Relaxed structures: TiVO4

Biaxial strain was applied to TiVO4 in the (100) plane. Positive strain is tensile. Indices refer to the conventional cell of the ordered crystal (Cmmm). On the tetragonal axes of the simpler crystal in which Ti and V aren't told apart, (100) is of the type {110}. The atoms and the rest of the lattice relaxed, so that the only stress is the imposed one.

TiVO4 (Cmmm), -0.8% biaxial strain in the (100) plane, spin-polarized, relaxed in PBEsol (Quantum ESPRESSO):
{"group": "Cmmm", "cell": {"a": 6.449, "b": 6.459, "c": 2.852}, "sites": [["O", "4h", 0.1939, 0, 0.5], ["O", "4i", 0, 0.2997, 0], ["Ti", "2c", 0, 0.5, 0.5], ["V", "2a", 0, 0, 0]]}

TiVO4 (Cmmm), +0.8% biaxial strain in the (100) plane, spin-polarized, relaxed in PBEsol (Quantum ESPRESSO):
{"group": "Cmmm", "cell": {"a": 6.421, "b": 6.553, "c": 2.898}, "sites": [["O", "4g", 0.199, 0.5, 0], ["O", "4j", 0, 0.1927, 0.5], ["Ti", "2c", 0, 0.5, 0.5], ["V", "2a", 0, 0, 0]]}

TiVO4 (Cmmm), +1.6% biaxial strain in the (100) plane, spin-polarized, relaxed in PBEsol (Quantum ESPRESSO):
{"group": "Cmmm", "cell": {"a": 6.402, "b": 6.605, "c": 2.921}, "sites": [["O", "4g", 0.1984, 0.5, 0], ["O", "4j", 0, 0.1921, 0.5], ["Ti", "2c", 0, 0.5, 0.5], ["V", "2a", 0, 0, 0]]}

TiVO4 (Cmmm), +1.6% biaxial strain in the (100) plane, other dimensions held, spin-polarized, relaxed in PBEsol (Quantum ESPRESSO):
{"group": "Cmmm", "cell": {"a": 6.44, "b": 6.605, "c": 2.921}, "sites": [["O", "4g", 0.1981, 0.5, 0], ["O", "4j", 0, 0.1917, 0.5], ["Ti", "2c", 0, 0.5, 0.5], ["V", "2a", 0, 0, 0]]}
